Relaxed structures: Ge2Si3

One point defect at a time was put into Ge2Si3: Si vacancy (site 1 of 6); Si vacancy (site 3 of 6); Ge vacancy (site 4 of 4). The perfect cell has 30 atoms. Its lattice was held, and the atoms relaxed.

Ge2Si3 (Imm2), relaxed in PBE:
{"group": "Imm2", "cell": {"a": 3.942, "b": 3.944, "c": 27.845}, "sites": [["Ge", "2a", 0, 0, 0.2984], ["Ge", "2a", 0, 0, 0.4997], ["Ge", "2a", 0, 0, 0.8991], ["Ge", "2b", 0, 0.5, 0.0527], ["Si", "2a", 0, 0, 0.103], ["Si", "2a", 0, 0, 0.6997], ["Si", "2b", 0, 0.5, 0.2478], ["Si", "2b", 0, 0.5, 0.4496], ["Si", "2b", 0, 0.5, 0.6512], ["Si", "2b", 0, 0.5, 0.8487]]}

A neutral Si vacancy (site 1 of 6) in Ge2Si3 (Imm2), 30-atom cell, relaxed in PBE:
29
Lattice="3.9416 3.9441 0 7.8832 -3.9441 0 1.9708 1.972 -13.9226" pbc="T T T"
Ge 7.883 0 -13.897
Ge 7.854 3.935 -13.875
Ge 3.971 3.953 -13.875
Ge 5.89 0.046 -12.399
Ge 9.876 -0.046 -12.399
Ge 5.912 3.944 -12.265
Si 9.854 1.972 -11.083
Si 5.803 1.928 -10.854
Si 2.08 2.016 -10.854
Si 7.887 1.962 -9.725
Si 11.821 1.982 -9.725
Si 3.98 0.054 -8.519
Si 3.903 3.891 -8.519
Si 7.883 0 -8.353
Si 5.912 3.944 -7.19
Si 5.883 0.023 -7.082
Si 9.883 -0.023 -7.082
Ge 1.965 1.947 -5.673
Ge 5.919 1.997 -5.673
Ge 9.854 1.972 -5.66
Si 7.884 -1.973 -4.243
Si 3.942 1.972 -4.246
Si 7.882 1.973 -4.243
Ge 3.945 -0.004 -2.812
Ge 7.883 0 -2.816
Ge 11.822 0.004 -2.812
Si 1.971 0 -1.373
Si 5.914 0.002 -1.383
Si 9.853 -0.002 -1.383

A neutral Si vacancy (site 3 of 6) in Ge2Si3 (Imm2), 30-atom cell, relaxed in PBE:
29
Lattice="3.9416 3.9441 0 7.8832 -3.9441 0 1.9708 1.972 -13.9226" pbc="T T T"
Ge 5.911 0.002 -12.428
Ge 9.855 -0.002 -12.428
Ge 5.912 3.944 -12.427
Si 1.985 1.976 -11.006
Si 5.899 1.968 -11.006
Si 9.854 1.972 -11.015
Si 7.868 1.994 -9.662
Si 11.84 1.95 -9.662
Si 3.942 1.972 -9.597
Si 7.883 0 -8.364
Si 3.919 -0.017 -8.258
Si 3.964 3.961 -8.258
Si 5.916 0.024 -7.009
Si 9.85 -0.024 -7.009
Ge 1.953 1.825 -5.766
Ge 5.93 2.119 -5.766
Ge 9.854 1.972 -5.59
Si 7.919 -1.996 -4.258
Si 3.942 1.972 -4.335
Si 7.847 1.996 -4.258
Ge 3.956 0.018 -2.849
Ge 7.883 0 -2.846
Ge 3.927 3.926 -2.849
Si 1.971 0 -1.433
Si 5.916 -0.001 -1.418
Si 9.85 0.001 -1.418
Ge 5.912 -1.972 -0.002
Ge 9.849 -1.973 -0.008
Ge 5.917 1.973 -0.008

A neutral Ge vacancy (site 4 of 4) in Ge2Si3 (Imm2), 30-atom cell, relaxed in PBE:
29
Lattice="3.9416 3.9441 0 7.8832 -3.9441 0 1.9708 1.972 -13.9226" pbc="T T T"
Ge 7.975 -0.036 -13.902
Ge 7.791 3.98 -13.902
Ge 10.158 -0.011 -12.583
Ge 5.608 3.955 -12.583
Ge 5.912 0 -12.438
Si 9.885 1.934 -11.096
Si 1.971 1.972 -11.125
Si 5.881 2.01 -11.096
Si 7.883 1.972 -9.762
Si 3.927 1.948 -9.738
Si 11.839 1.996 -9.738
Si 3.944 -0.012 -8.377
Si 7.88 0.012 -8.377
Si 3.942 3.944 -8.394
Si 5.912 0 -7.022
Si 9.856 0.006 -7.029
Si 5.91 3.938 -7.029
Ge 1.971 1.972 -5.602
Ge 5.911 1.97 -5.598
Ge 9.855 1.974 -5.598
Si 7.877 -1.974 -4.183
Si 3.948 1.974 -4.183
Si 7.883 1.972 -4.182
Ge 3.915 0.011 -2.758
Ge 7.91 -0.011 -2.758
Ge 3.942 3.944 -2.735
Si 5.912 0 -1.397
Si 9.864 -0.102 -1.304
Si 1.961 0.102 -1.304
